Relaxed structures: NbS2Cl2

A uniaxial stress strained NbS2Cl2 along [100]. Positive strain is tensile. The atoms and the rest of the lattice relaxed, so that the only stress is the imposed one.

NbS2Cl2 (C2/m), relaxed in r2SCAN+D3(BJ) (VASP):
{"group": "C2/m", "cell": {"a": 6.246, "b": 11.092, "c": 6.634, "beta": 110.94}, "sites": [["Cl", "8j", 0.223, 0.2074, 0.7682], ["Nb", "4g", 0, 0.129, 0], ["S", "4i", 0.1523, 0, 0.3269], ["S", "4i", 0.155, 0.5, 0.8576]]}

NbS2Cl2 (C2/m), relaxed in LDA (SIESTA):
{"group": "C2/m", "cell": {"a": 6.09, "b": 10.975, "c": 6.396, "beta": 110.3}, "sites": [["Cl", "8j", 0.2257, 0.2078, 0.7622], ["Nb", "4g", 0, 0.13, 0], ["S", "4i", 0.1478, 0.5, 0.8579], ["S", "4i", 0.1499, 0, 0.3368]]}

NbS2Cl2 (C2/m), -0.8% uniaxial strain along [100], relaxed in r2SCAN+D3(BJ) (VASP):
{"group": "C2/m", "cell": {"a": 6.198, "b": 11.122, "c": 6.629, "beta": 110.73}, "sites": [["Cl", "8j", 0.224, 0.2076, 0.7682], ["Nb", "4g", 0, 0.1288, 0], ["S", "4i", 0.152, 0, 0.3268], ["S", "4i", 0.1531, 0.5, 0.8576]]}

NbS2Cl2 (C2/m), -0.8% uniaxial strain along [100], relaxed in PBE+D3(BJ) (GPAW):
{"group": "C2/m", "cell": {"a": 6.15, "b": 11.099, "c": 6.557, "beta": 110.61}, "sites": [["Cl", "8j", 0.2243, 0.2075, 0.7657], ["Nb", "4g", 0, 0.1294, 0], ["S", "4i", 0.1497, 0.5, 0.8582], ["S", "4i", 0.1517, 0, 0.3306]]}

NbS2Cl2 (C2/m), -0.8% uniaxial strain along [100], relaxed in LDA (SIESTA):
{"group": "C2/m", "cell": {"a": 6.043, "b": 11.007, "c": 6.391, "beta": 110.11}, "sites": [["Cl", "8j", 0.2268, 0.208, 0.7622], ["Nb", "4g", 0, 0.1297, 0], ["S", "4i", 0.1457, 0.5, 0.8579], ["S", "4i", 0.1496, 0, 0.3368]]}

NbS2Cl2 (C2/m), -1.6% uniaxial strain along [100], relaxed in r2SCAN+D3(BJ) (VASP):
{"group": "C2/m", "cell": {"a": 6.148, "b": 11.154, "c": 6.624, "beta": 110.54}, "sites": [["Cl", "8j", 0.2249, 0.2078, 0.7683], ["Nb", "4g", 0, 0.1285, 0], ["S", "4i", 0.1511, 0.5, 0.8575], ["S", "4i", 0.1516, 0, 0.3268]]}

NbS2Cl2 (C2/m), -1.6% uniaxial strain along [100], relaxed in PBE+D3(BJ) (GPAW):
{"group": "C2/m", "cell": {"a": 6.1, "b": 11.131, "c": 6.552, "beta": 110.41}, "sites": [["Cl", "8j", 0.2253, 0.2077, 0.7657], ["Nb", "4g", 0, 0.1291, 0], ["S", "4i", 0.1477, 0.5, 0.8581], ["S", "4i", 0.1513, 0, 0.3305]]}

NbS2Cl2 (C2/m), -1.6% uniaxial strain along [100], relaxed in LDA (SIESTA):
{"group": "C2/m", "cell": {"a": 5.994, "b": 11.039, "c": 6.385, "beta": 109.89}, "sites": [["Cl", "8j", 0.2281, 0.2081, 0.7623], ["Nb", "4g", 0, 0.1294, 0], ["S", "4i", 0.1437, 0.5, 0.8578], ["S", "4i", 0.149, 0, 0.3367]]}

NbS2Cl2 (C2/m), -2.4% uniaxial strain along [100], relaxed in r2SCAN+D3(BJ) (VASP):
{"group": "C2/m", "cell": {"a": 6.098, "b": 11.186, "c": 6.621, "beta": 110.36}, "sites": [["Cl", "8j", 0.2258, 0.208, 0.7684], ["Nb", "4g", 0, 0.1282, 0], ["S", "4i", 0.149, 0.5, 0.8574], ["S", "4i", 0.1513, 0, 0.3266]]}

NbS2Cl2 (C2/m), -2.4% uniaxial strain along [100], relaxed in PBE+D3(BJ) (GPAW):
{"group": "C2/m", "cell": {"a": 6.05, "b": 11.163, "c": 6.546, "beta": 110.2}, "sites": [["Cl", "8j", 0.2264, 0.2078, 0.7658], ["Nb", "4g", 0, 0.1288, 0], ["S", "4i", 0.1457, 0.5, 0.8581], ["S", "4i", 0.1507, 0, 0.3305]]}

NbS2Cl2 (C2/m), -2.4% uniaxial strain along [100], relaxed in LDA (SIESTA):
{"group": "C2/m", "cell": {"a": 5.945, "b": 11.073, "c": 6.378, "beta": 109.66}, "sites": [["Cl", "8j", 0.2295, 0.2082, 0.7623], ["Nb", "4g", 0, 0.1291, 0], ["S", "4i", 0.1418, 0.5, 0.8577], ["S", "4i", 0.1483, 0, 0.3366]]}

NbS2Cl2 (C2/m), -2.4% uniaxial strain along [100], other dimensions held, relaxed in r2SCAN+D3(BJ) (VASP):
{"group": "C2/m", "cell": {"a": 6.098, "b": 11.092, "c": 6.615, "beta": 110.47}, "sites": [["Cl", "8j", 0.225, 0.2076, 0.7671], ["Nb", "4g", 0, 0.1286, 0], ["S", "4i", 0.1483, 0.5, 0.8573], ["S", "4i", 0.1533, 0, 0.3276]]}

NbS2Cl2 (C2/m), -2.4% uniaxial strain along [100], other dimensions held, relaxed in PBE+D3(BJ) (GPAW):
{"group": "C2/m", "cell": {"a": 6.05, "b": 11.066, "c": 6.547, "beta": 110.39}, "sites": [["Cl", "8j", 0.2251, 0.2075, 0.7645], ["Nb", "4g", 0, 0.1293, 0], ["S", "4i", 0.1447, 0.5, 0.8581], ["S", "4i", 0.1534, 0, 0.3313]]}

NbS2Cl2 (C2/m), -2.4% uniaxial strain along [100], other dimensions held, relaxed in LDA (SIESTA):
{"group": "C2/m", "cell": {"a": 5.945, "b": 10.969, "c": 6.378, "beta": 109.8}, "sites": [["Cl", "8j", 0.2282, 0.2079, 0.7609], ["Nb", "4g", 0, 0.1295, 0], ["S", "4i", 0.1408, 0.5, 0.8577], ["S", "4i", 0.1508, 0, 0.3375]]}
